Crystal record: PdPt2Ge4 (P2/m)

This crystal was derived from Pt3Ge4 (R-3m) by replacing 33.3% of the Pt by Pd in an ordered pattern.

How was it computed?
Structure relaxed by PBEsol in the program VASP. Relaxed separately: the machine-learned potential MACE-MPA-0.

Computing times, on virtual CPUs of a shared Intel Xeon server
Method | k-points | One run
PBEsol (VASP) | 12×7×6 | 4.5 min on 16 CPUs
MACE-MPA-0 | n/a | under 1 s on 1 CPU
One run is the wall time to compute the 14-atom cell from scratch, at fixed geometry with those k-points, plus any analysis of its bands, orbitals and charges, which differs between methods.

The density of states is a broadened average over interpolated bands, and can be 20% or more from the value at the Fermi level itself.

Where are the atoms?
The crystal is monoclinic (P2/m). Its primitive cell in extended XYZ format, in Å:
14
Lattice="3.9663 0 0 0 -6.8454 0.0004 0 2.2824 -8.948" pbc="T T T"
Ge 0 -4.566 -3.677
Ge 1.983 -1.136 -3.655
Ge 0 0.003 -5.271
Ge 1.983 -3.427 -5.293
Ge 1.983 1.151 -7.704
Ge 0 -2.279 -7.699
Ge 1.983 -5.714 -1.244
Ge 0 -2.284 -1.249
Pt 0 0 0
Pt 1.983 -3.423 0
Pt 1.983 -1.135 -6.256
Pt 1.983 -3.428 -2.692
Pd 0 -4.56 -6.26
Pd 0 -0.003 -2.687

What does the calculation predict?
Property | PBEsol | MACE-MPA-0
Formation energy (eV/atom) | −0.385 | −0.359
Volume per atom (Å³) | 17.35 | 17.94
Density of states within 0.4 eV of E_F (states/eV per atom) | 0.33 | n/a

It has no band gap in PBEsol.

What is known of its stability?
At 0 K, MACE-MPA-0 finds a vibration that is very soft or unstable.